Crystal record: Ca2BeF6 (Immm)

Ca2BeF6 was derived from Ca2MgF6 (Immm; itself made from CaF2 by substitution) by replacing Mg by Be.

Structure relaxed by PBEsol in the program Quantum ESPRESSO. Also run on that structure: the hybrid PBE0@PBE (GPAW). Relaxed separately: the machine-learned potential SevenNet-0.

Computing times, on virtual CPUs of a shared server
Method | k-points | One run
PBEsol (Quantum ESPRESSO) | 7×7×7 | 2.3 min on 2 CPUs
PBE0@PBE (GPAW) | 4×4×4 | not given
SevenNet-0 | n/a | under 1 s on 1 CPU
One run is the wall time to compute the 9-atom cell from scratch, at fixed geometry with those k-points, plus any analysis of its bands, orbitals and charges, which differs between methods.

The cell's proportions changed by 28% as it relaxed. A machine-learned potential finds that this structure, once disturbed, distorts and gains at least 275 meV per atom.

Band gap (eV): PBEsol gives 5.88, PBE0@PBE gives 8.95
Formation energy (eV/atom): PBEsol gives −3.388, SevenNet-0 gives −3.334
Volume per atom (Å³): PBEsol gives 11.93, SevenNet-0 gives 12.31
Harmonic-mean electron mass (m_e): PBEsol gives 0.601
Harmonic-mean hole mass (m_e): PBEsol gives 4.36

In PBEsol the gap is indirect; the valence edge is mainly F p; the conduction edge is mainly Ca s and F s. Local-orbital PBE+D3(BJ) in the program SIESTA disagrees on the harmonic-mean hole mass, giving 3.17 m_e.

At 0 K, SevenNet-0 finds it unstable, with imaginary vibration at the zone centre (down to 254i cm⁻¹).

The crystal is orthorhombic (Immm). Its primitive cell in fractional coordinates:
a, b, c = 4.253, 5.172, 5.92 Å; α, β, γ = 115.9°, 111.05°, 90°
F 0.3659 0.1363 0.7318
F 0.3659 0.5955 0.7318
F 0.6341 0.4045 0.2682
F 0.6341 0.8637 0.2682
F 0 0.7295 0
F 0 0.2705 0
Be 0.5 0.5 0
Ca 0.8347 0.8347 0.6695
Ca 0.1653 0.1653 0.3305

Ca has 8 F at 2.14 to 2.56 Å; Be has 4 F at 1.77 Å.